Relaxed structures: Y2ScAu

Films of Y2ScAu with (010) faces were cut to different thicknesses. Each has the bulk's composition, and bare surfaces. Indices refer to the conventional cell of the ordered crystal (Imm2). The in-plane lattice was held at the bulk's, and all atoms relaxed.

Y2ScAu (Imm2), relaxed in PBEsol (Quantum ESPRESSO):
{"group": "Imm2", "cell": {"a": 3.573, "b": 5.092, "c": 10.899}, "sites": [["Au", "2b", 0, 0.5, 0.2742], ["Sc", "2a", 0, 0, 0.5787], ["Y", "2a", 0, 0, 0.9997], ["Y", "2b", 0, 0.5, 0.787]]}

The (010) surface of Y2ScAu (Imm2), 5.1 Å film, relaxed in r2SCAN (VASP):
8
Lattice="11.11 0 0 0 3.6194 0 0 0 15.5462" pbc="T T F"
Y 2.407 0 6.321
Y 5.644 1.81 6.519
Sc 10.129 1.81 6.544
Au 8.043 0 7.055
Au 2.488 1.81 8.492
Y 0.089 0 9.027
Sc 4.574 0 9.002
Y 7.962 1.81 9.225

The (010) surface of Y2ScAu (Imm2), 5.1 Å film, relaxed in PBEsol (Quantum ESPRESSO):
8
Lattice="10.8988 0 0 0 3.5734 0 0 0 15.5462" pbc="T T F"
Y 2.324 0 6.379
Y 5.496 1.787 6.518
Sc 10.012 1.787 6.554
Au 7.894 0 7.007
Au 2.445 1.787 8.54
Y 0.046 0 9.028
Sc 4.563 0 8.992
Y 7.773 1.787 9.167

The (010) surface of Y2ScAu (Imm2), 7.6 Å film, relaxed in r2SCAN (VASP):
12
Lattice="11.11 0 0 0 3.6194 0 0 0 18.0924" pbc="T T F"
Y 5.713 1.81 6.237
Sc 10.046 1.81 6.29
Y 2.368 0 6.704
Au 7.992 0 6.748
Sc 4.841 0 9.046
Y 11.02 0 9.046
Au 2.642 1.81 9.046
Y 7.932 1.81 9.046
Au 7.992 0 11.344
Y 2.368 0 11.388
Sc 10.046 1.81 11.802
Y 5.713 1.81 11.855

The (010) surface of Y2ScAu (Imm2), 7.6 Å film, relaxed in PBEsol (Quantum ESPRESSO):
12
Lattice="10.8988 0 0 0 3.5734 0 0 0 18.0924" pbc="T T F"
Y 5.525 1.787 6.349
Sc 9.937 1.787 6.369
Y 2.325 0 6.712
Au 7.853 0 6.777
Sc 4.762 0 9.046
Y 10.788 0 9.046
Au 2.563 1.787 9.046
Y 7.781 1.787 9.046
Au 7.853 0 11.315
Y 2.325 0 11.38
Y 5.525 1.787 11.744
Sc 9.937 1.787 11.723

The (010) surface of Y2ScAu (Imm2), 10.2 Å film, relaxed in r2SCAN (VASP):
16
Lattice="11.11 0 0 0 3.6194 0 0 0 20.6387" pbc="T T F"
Y 5.798 1.81 6.227
Sc 9.975 1.81 6.277
Y 2.354 0 6.554
Au 8 0 6.925
Sc 4.77 0 8.886
Y 11.043 0 8.929
Au 2.569 1.81 8.919
Y 7.939 1.81 9.246
Y 2.384 0 11.393
Au 8.124 0 11.719
Y 5.488 1.81 11.71
Sc 10.325 1.81 11.753
Au 2.445 1.81 13.714
Y 7.909 1.81 14.084
Y 0.243 0 14.412
Sc 4.42 0 14.362

The (010) surface of Y2ScAu (Imm2), 10.2 Å film, relaxed in PBEsol (Quantum ESPRESSO):
16
Lattice="10.8988 0 0 0 3.5734 0 0 0 20.6387" pbc="T T F"
Y 5.57 1.787 6.326
Sc 9.875 1.787 6.381
Y 2.32 0 6.613
Au 7.841 0 6.942
Sc 4.716 0 8.933
Y 10.813 0 8.969
Au 2.528 1.787 8.972
Y 7.789 1.787 9.225
Y 2.339 0 11.414
Au 7.977 0 11.666
Y 5.364 1.787 11.67
Sc 10.165 1.787 11.705
Au 2.392 1.787 13.696
Y 7.769 1.787 14.026
Y 0.12 0 14.312
Sc 4.426 0 14.258

The (010) surface of Y2ScAu (Imm2), 12.7 Å film, relaxed in r2SCAN (VASP):
20
Lattice="11.11 0 0 0 3.6194 0 0 0 23.1849" pbc="T T F"
Y 5.759 1.81 6.211
Sc 10.033 1.81 6.24
Y 2.368 0 6.6
Au 8.021 0 6.794
Sc 4.73 0 8.9
Y 11.092 0 8.92
Au 2.542 1.81 9.062
Y 7.919 1.81 9.105
Y 2.372 0 11.592
Au 8.046 0 11.592
Y 5.536 1.81 11.592
Sc 10.238 1.81 11.592
Au 2.542 1.81 14.123
Y 7.919 1.81 14.08
Sc 4.73 0 14.285
Y 11.092 0 14.265
Au 8.021 0 16.391
Y 2.368 0 16.585
Sc 10.033 1.81 16.945
Y 5.759 1.81 16.974

The (010) surface of Y2ScAu (Imm2), 12.7 Å film, relaxed in PBEsol (Quantum ESPRESSO):
20
Lattice="10.8988 0 0 0 3.5734 0 0 0 23.1849" pbc="T T F"
Y 5.559 1.787 6.323
Sc 9.902 1.787 6.345
Y 2.325 0 6.666
Au 7.86 0 6.854
Sc 4.677 0 8.956
Y 10.849 0 8.961
Au 2.5 1.787 9.106
Y 7.774 1.787 9.132
Y 2.33 0 11.592
Au 7.915 0 11.592
Y 5.399 1.787 11.592
Sc 10.092 1.787 11.592
Au 2.5 1.787 14.079
Y 7.774 1.787 14.053
Sc 4.677 0 14.229
Y 10.849 0 14.224
Au 7.86 0 16.331
Y 2.325 0 16.519
Sc 9.902 1.787 16.84
Y 5.559 1.787 16.862
